Computed properties of Ru2AlAs (P-6m2)

This crystal was modelled from Fe2AlAs (P-6m2; itself made from FeGe by substitution) by replacing Fe by Ru.

Method
VASP relaxed the cell in PBEsol, with PBE PAW potentials (Al, As, Ru_pv), a 500 eV cutoff, Gaussian smearing of 0.1 eV. That geometry also served for LAK (VASP). A copy was also relaxed with the machine-learned potential PET-OMat-S.

Computing times, on virtual CPUs of a shared server
Method | k-points | One run
PBEsol (VASP) | 8×8×4 | 3.9 min on 8 CPUs
LAK (VASP) | 8×8×4 | 17 min on 4 CPUs
PET-OMat-S | n/a | under 1 s on 1 CPU
One run is the wall time to compute the 12-atom cell from scratch, at fixed geometry with those k-points, plus any analysis of its bands, orbitals and charges, which differs between methods.

A machine-learned potential finds that this structure, once disturbed, distorts and gains at least 108 meV per atom. The density of states is a broadened average over interpolated bands, and can be 20% or more from the value at the Fermi level itself. The spins were started parallel, and another order may lie lower.

Structure
The crystal is hexagonal (P-6m2). Its primitive cell in fractional coordinates:
a, b, c = 5.342, 5.342, 7.969 Å; α, β, γ = 90°, 90°, 120°
Al 0.6667 0.3333 0.2509
Al 0 0 0.5
Al 0.6667 0.3333 0.7491
Ru 0.499 0.998 0
Ru 0.499 0.501 0
Ru 0.002 0.501 0
Ru 0.4998 0.9997 0.5
Ru 0.4998 0.5002 0.5
Ru 0.0003 0.5002 0.5
As 0 0 0
As 0.3333 0.6667 0.2542
As 0.3333 0.6667 0.7458

Properties
Property | Method and value
Formation energy (eV/atom) | PBEsol gives −0.024, PET-OMat-S gives −0.042
Spin moment per atom (μB) | PBEsol gives 0.08, LAK gives 0.55
Volume per atom (Å³) | PBEsol gives 16.41, PET-OMat-S gives 16.87
Density of states within 0.4 eV of E_F (states/eV per atom) | PBEsol gives 1.14, LAK gives 0.66

It has no band gap in PBEsol, and the states at the Fermi level are mainly Ru d.

Stability
At 0 K, PET-OMat-S finds it unstable, with imaginary vibration at the zone centre (down to 201i cm⁻¹).